Ir3Zn7 (C2/m)

The starting structure is a calculated one from the Alexandria database (agm003291210).

Method
We optimised the atoms and lattice with plane-wave r2SCAN in our DFT code, keeping the symmetry. For comparison we relaxed it with PBEsol (our DFT code) and the machine-learned potential MACE-MPA-0.

Computing times, on virtual CPUs of a shared AMD EPYC server
Method | k-points | One run
r2SCAN (our DFT code) | 8×8×6 | 2.1 min on 1 CPU
r2SCAN (VASP) | 8×8×6 | not given
PBEsol (our DFT code) | 8×8×6 | 77 s on 1 CPU
r2SCAN+SOC (our DFT code) | 8×8×6 | 88 s on 4 CPUs
HSE06 (our DFT code) | 8×8×6 | 69 s on 8 CPUs
MACE-MPA-0 | n/a | under 1 s on 1 CPU
One run is the wall time to compute the 10-atom cell from scratch, at fixed geometry with those k-points, plus any analysis of its bands, orbitals and charges, which differs between methods.

The density of states is a broadened average over interpolated bands, and can be 20% or more from the value at the Fermi level itself.

Structure
The crystal is monoclinic (C2/m). Its primitive cell in JSON:
{"lattice_angstrom": [[6.8163, -1.9337, -0.0457], [6.8163, 1.9337, -0.0457], [-1.0172, 0.0, 5.1792]], "species": ["Zn", "Zn", "Zn", "Zn", "Zn", "Zn", "Zn", "Ir", "Ir", "Ir"], "fractional": [[0.0, 0.0, 0.5], [0.2037, 0.2037, 0.1164], [0.7963, 0.7963, 0.8836], [0.3925, 0.3925, 0.6957], [0.6075, 0.6075, 0.3043], [0.4022, 0.4022, 0.1926], [0.5978, 0.5978, 0.8074], [0.0, 0.0, 0.0], [0.1907, 0.1907, 0.6104], [0.8093, 0.8093, 0.3896]]}

Properties
Property | Method and value
Formation energy (eV/atom) | r2SCAN gives −0.244, PBEsol gives −0.197, MACE-MPA-0 gives −0.199
Volume per atom (Å³) | r2SCAN gives 13.64, PBEsol gives 13.47, MACE-MPA-0 gives 14.10
Bulk modulus (GPa) | PBEsol gives 179, MACE-MPA-0 gives 143
Density of states at E_F (states/eV per atom) | r2SCAN gives 0.27, PBEsol gives 0.28

It has no band gap in r2SCAN. It has none in HSE06 either.

Stability
At 0 K, PBEsol finds no imaginary vibration at the zone centre.